Computed properties of Zr2Ru3IrSi2Ge (Amm2)

This crystal was derived from Zr2Ru3NiSi3 (Amm2; itself made from ZrRuSi by substitution) by replacing 33.3% of the Si by Ge in an ordered pattern, then replacing Ni by Ir.

r2SCAN: meta-GGA DFT (our DFT code), gave the structure
HSE06: hybrid DFT (our DFT code), relaxed for itself
PET-OMat-S: machine-learned potential, relaxed for itself
HSEsol: hybrid DFT (our DFT code), relaxed for itself

Computing times, on virtual CPUs of a shared AMD EPYC server
Method | k-points | One run
r2SCAN (our DFT code) | 9×6×6 | 1.8 min on 1 CPU
r2SCAN (VASP) | 9×6×6 | not given
SCAN (VASP) | 9×6×6 | not given
HSE06 (our DFT code) | 9×6×6 | 1.7 min on 8 CPUs
HSEsol (our DFT code) | 9×6×6 | 86 s on 8 CPUs
PET-OMat-S | n/a | under 1 s on 1 CPU
One run is the wall time to compute the 9-atom cell from scratch, at fixed geometry with those k-points, plus any analysis of its bands, orbitals and charges, which differs between methods.

HSE06 tends to make a metal's bands too wide and its moments too large, so a GGA is often nearer to measurement. HSEsol tends to make a metal's bands too wide and its moments too large, so a GGA is often nearer to measurement. HSEsol is HSE06's screened hybrid on PBEsol in place of PBE. The density of states is a broadened average over interpolated bands, and can be 20% or more from the value at the Fermi level itself. A review of the runs doubts the density of states from HSE06 (our DFT code) and HSEsol (our DFT code), as the average over energy may be far from the value at the Fermi level itself, and can even change the other way.

Method | Formation energy (eV/atom) | Volume per atom (Å³) | Bulk modulus (GPa) | Density of states at E_F (states/eV per atom)
r2SCAN | −0.765 | 15.24 | n/a | 0.47
HSE06 | −0.885 | 15.05 | n/a | 0.30
PET-OMat-S | −0.706 | 15.47 | 203 | n/a
HSEsol | n/a | 14.77 | n/a | 0.30

It has no band gap in r2SCAN. It has none in HSE06 or HSEsol either.

At 0 K, PET-OMat-S finds it unstable, with imaginary vibration in a supercell of 72 atoms (down to 42i cm⁻¹).

Orthorhombic, Amm2 (No. 38), with a = 3.916 Å, b = 10.539 Å, c = 6.648 Å
Ge 2b (1/2, 0, 0.961)
Si 4d (0, 0.3494, 0.015)
Ir 2b (1/2, 0, 0.570)
Zr 4e (1/2, 0.2031, 0.226)
Ru 4d (0, 0.3667, 0.373), 2a (0, 0, 0.242)